Relaxed structures: GaAl2P2As

One point defect at a time was put into GaAl2P2As: Ga-on-Al antisite (site 2 of 4); P vacancy (site 2 of 4). The perfect cell has 24 atoms. Its lattice was held, and the atoms relaxed.

GaAl2P2As (P1), relaxed in PBE (VASP):
24
Lattice="-0.0022 3.9382 6.4717 0.0022 3.9382 -6.4717 -10.2294 -1.9691 0.0035" pbc="T T T"
As -7.96 1.969 -5.648
Ga -1.146 1.968 -3.263
Al -4.475 3.939 -3.264
Al -8.023 1.969 -3.179
P -9.138 0 -2.427
As -5.671 1.97 -2.415
P -9.138 3.938 -2.427
P -2.247 3.938 -2.429
Ga -9.165 0 -0.034
Al -2.263 0 -0.019
Ga -9.165 3.938 -0.034
Al -2.263 3.938 -0.019
Al -5.612 1.969 0.054
Al -5.612 5.907 0.054
P -4.497 0 0.818
As -7.962 1.969 0.824
P -1.172 1.969 0.794
P -4.497 3.938 0.818
P -1.172 5.907 0.794
Ga -1.148 1.968 3.208
Al -4.477 3.939 3.207
Al -8.026 1.969 3.293
P -2.249 3.938 4.043
As -5.674 1.97 4.057

A neutral Ga-on-Al antisite (site 2 of 4) in GaAl2P2As (P1), 24-atom cell, relaxed in PBE (VASP):
24
Lattice="-0.0022 3.9382 6.4717 0.0022 3.9382 -6.4717 -10.2294 -1.9691 0.0035" pbc="T T T"
As -7.96 1.97 -5.647
Ga -1.146 1.97 -3.263
Ga -4.477 3.939 -3.266
Al -8.024 1.97 -3.179
P -9.137 0 -2.426
As -5.673 1.962 -2.412
P -9.138 3.938 -2.425
P -2.244 3.938 -2.429
Ga -9.165 0 -0.033
Al -2.263 0 -0.019
Ga -9.164 3.939 -0.032
Al -2.262 3.938 -0.02
Al -5.613 1.969 0.056
Al -5.613 5.906 0.056
P -4.497 0 0.811
As -7.963 1.969 0.825
P -1.172 1.969 0.794
P -4.495 3.938 0.815
P -1.172 5.907 0.795
Ga -1.148 1.968 3.208
Al -4.473 3.938 3.204
Al -8.027 1.968 3.293
P -2.247 3.938 4.042
As -5.676 1.977 4.059

A neutral P vacancy (site 2 of 4) in GaAl2P2As (P1), 24-atom cell, spin-polarized, relaxed in PBE (VASP):
23
Lattice="-0.0022 3.9382 6.4717 0.0022 3.9382 -6.4717 -10.2294 -1.9691 0.0035" pbc="T T T"
Al -4.488 3.956 -3.283
Al -8.038 1.986 -3.21
Ga -1.122 1.988 -2.94
P -2.235 4.013 -2.457
P -9.069 -0.014 -2.404
As -5.675 1.992 -2.421
P -9.154 3.923 -2.386
Ga -9.062 -0.065 0.02
Al -2.243 0.003 -0.041
Ga -9.692 3.764 0.027
Al -2.023 4.12 -0.03
Al -5.572 2.031 0.057
Al -5.665 5.872 0.056
P -1.129 1.997 0.716
P -4.509 -0.007 0.796
As -7.985 2.006 0.804
P -4.351 3.999 0.781
As -8.079 5.705 0.798
Ga -1.071 1.978 3.104
Al -4.481 3.973 3.171
Al -8.029 1.923 3.271
As -5.671 1.995 4.043
P -2.239 3.904 4.012
